Crystal record: IrGaAl4 (I41/amd)

The starting structure is a calculated one from the Alexandria database (agm005902089).

We optimised the atoms and lattice with plane-wave r2SCAN in our DFT code, keeping the symmetry. For comparison we relaxed it with PBEsol (our DFT code) and the machine-learned potential PET-OMAD-S.

Computing times, on virtual CPUs of a shared AMD EPYC server
Method | k-points | One run
r2SCAN (our DFT code) | 6×6×6 | 58 s on 1 CPU
r2SCAN (VASP) | 6×6×6 | not given
PBEsol (our DFT code) | 6×6×6 | 26 s on 1 CPU
r2SCAN+rVV10+SOC (our DFT code) | 6×6×6 | 52 s on 2 CPUs
OFR2 (VASP) | 6×6×6 | not given
HSE06 (our DFT code) | 6×6×6 | 72 s on 6 CPUs
PET-OMAD-S | n/a | under 1 s on 1 CPU
One run is the wall time to compute the 12-atom cell from scratch, at fixed geometry with those k-points, plus any analysis of its bands, orbitals and charges, which differs between methods.

The density of states is a broadened average over interpolated bands, and can be 20% or more from the value at the Fermi level itself.

Property | r2SCAN | PBEsol | PET-OMAD-S
Formation energy (eV/atom) | −0.490 | −0.410 | −0.383
Volume per atom (Å³) | 17.46 | 17.40 | 17.45
Bulk modulus (GPa) | n/a | 102 | 92
Density of states within 0.4 eV of E_F (states/eV per atom) | 0.32 | 0.33 | n/a
Shear modulus (GPa) | n/a | 49 | 45
Debye temperature from elasticity (K) | n/a | 370 | 355
Highest phonon at Γ (cm⁻¹) | n/a | 368 | 362

It has no band gap in r2SCAN. It has none in HSE06 either.

At 0 K, PBEsol finds no imaginary vibration at the zone centre.

The crystal is tetragonal (I41/amd). Its primitive cell in fractional coordinates:
a, b, c = 7.254, 7.254, 5.955 Å; α, β, γ = 65.77°, 65.77°, 48.47°
Al 0.3919 0.8581 0.125
Al 0.8581 0.3919 0.125
Al 0.625 0.125 0.8581
Al 0.625 0.125 0.3919
Al 0.8581 0.3919 0.625
Al 0.3919 0.8581 0.625
Al 0.125 0.625 0.3919
Al 0.125 0.625 0.8581
Ga 0 0 0
Ga 0.25 0.25 0.25
Ir 0.75 0.75 0.75
Ir 0.5 0.5 0.5